Relaxed structures: MgCdSTe

Films of MgCdSTe with (11-20) faces were cut to different thicknesses. Each has the bulk's composition, and bare surfaces. Indices refer to the conventional cell of the ordered crystal (R3m). The in-plane lattice was held at the bulk's, and all atoms relaxed.

The (11-20) surface of MgCdSTe (R3m), 4.3 Å film, relaxed in PBEsol (GPAW):
8
Lattice="7.4794 -0.0002 0 -2.4814 7.0374 0 0 0 15.154" pbc="T T F"
Te 1.095 4.495 6.063
S 5.972 1.044 6.54
Cd -1.108 3.389 7.231
Mg 1.548 6.906 7.275
Mg 2.788 3.388 7.879
Cd -2.349 6.908 7.923
S 4.731 4.562 8.614
Te 2.335 0.976 9.091

The (11-20) surface of MgCdSTe (R3m), 6.5 Å film, relaxed in PBEsol (GPAW):
12
Lattice="7.4794 -0.0002 0 -2.4814 7.0374 0 0 0 17.3081" pbc="T T F"
Te 1.304 4.356 6.174
S 6.136 0.932 6.513
Mg 1.513 6.993 6.791
Cd -1.087 3.338 7.005
Cd 7.132 0.022 8.654
Te 2.292 0.977 8.654
Mg 2.48 3.747 8.654
S 4.842 4.479 8.654
Cd -1.087 3.338 10.304
Mg 1.513 6.993 10.517
S 6.136 0.932 10.795
Te 1.304 4.356 11.134

The (11-20) surface of MgCdSTe (R3m), 8.6 Å film, relaxed in PBEsol (GPAW):
16
Lattice="7.4794 -0.0002 0 -2.4814 7.0374 0 0 0 19.4621" pbc="T T F"
Te 1.259 4.374 6.018
S 6.14 0.944 6.599
Mg 1.563 6.916 6.955
Cd -1.008 3.343 7.137
Mg 2.56 3.664 8.354
Cd 4.747 7.023 8.619
S 4.855 4.455 8.691
Te 2.375 0.947 8.817
Te 1.134 4.466 10.645
S 6.096 0.937 10.771
Cd 5.988 3.504 10.843
Mg 3.801 0.145 11.108
Cd -2.249 6.862 12.325
Mg 2.804 3.397 12.507
S 4.899 4.463 12.863
Te 2.5 0.856 13.444
